Relaxed structures: Sr2ZnAsBi

In Sr2ZnAsBi, a fraction x of the Bi atoms was replaced by Sb. Every composition used one cell of 10 atoms with 2 of these sites, and the atoms and the lattice relaxed.

Sr2ZnAsBi (Cmc21), relaxed in WC (SIESTA):
{"group": "Cmc2_1", "cell": {"a": 4.47, "b": 18.467, "c": 7.304}, "sites": [["As", "4a", 0, 0.4299, 0.2886], ["Bi", "4a", 0, 0.168, 0.279], ["Sr", "4a", 0, 0.0104, 0.5173], ["Sr", "4a", 0, 0.1921, 0.7729], ["Zn", "4a", 0, 0.3757, 0.5973]]}

Sr4Zn2As2BiSb (Cm), relaxed in r2SCAN (GPAW):
{"group": "Cm", "cell": {"a": 18.701, "b": 4.449, "c": 7.369, "beta": 90.09}, "sites": [["As", "2a", 0.0721, 0.5, 0.2962], ["As", "2a", 0.4277, 0, 0.7973], ["Bi", "2a", 0.166, 0, 0.7757], ["Sb", "2a", 0.3353, 0.5, 0.2663], ["Sr", "2a", 0.01, 0, 0.0244], ["Sr", "2a", 0.1947, 0, 0.2719], ["Sr", "2a", 0.3072, 0.5, 0.7653], ["Sr", "2a", 0.4886, 0.5, 0.5224], ["Zn", "2a", 0.1262, 0.5, 0.5947], ["Zn", "2a", 0.3721, 0, 0.0962]]}

Sr4Zn2As2BiSb (Cm), relaxed in WC (SIESTA):
{"group": "Cm", "cell": {"a": 18.373, "b": 4.448, "c": 7.261, "beta": 90.15}, "sites": [["As", "2a", 0.0703, 0.5, 0.2889], ["As", "2a", 0.43, 0, 0.7885], ["Bi", "2a", 0.1688, 0, 0.782], ["Sb", "2a", 0.3329, 0.5, 0.2701], ["Sr", "2a", 0.0113, 0, 0.0158], ["Sr", "2a", 0.1941, 0, 0.2783], ["Sr", "2a", 0.308, 0.5, 0.7689], ["Sr", "2a", 0.4874, 0.5, 0.5131], ["Zn", "2a", 0.1214, 0.5, 0.6033], ["Zn", "2a", 0.3758, 0, 0.1013]]}

Sr2ZnAsSb (Cmc21), relaxed in WC (SIESTA):
{"group": "Cmc2_1", "cell": {"a": 4.425, "b": 18.267, "c": 7.217}, "sites": [["As", "4a", 0, 0.43, 0.2111], ["Sb", "4a", 0, 0.1679, 0.2279], ["Sr", "4a", 0, 0.0137, 0.9885], ["Sr", "4a", 0, 0.1941, 0.7249], ["Zn", "4a", 0, 0.3792, 0.8924]]}
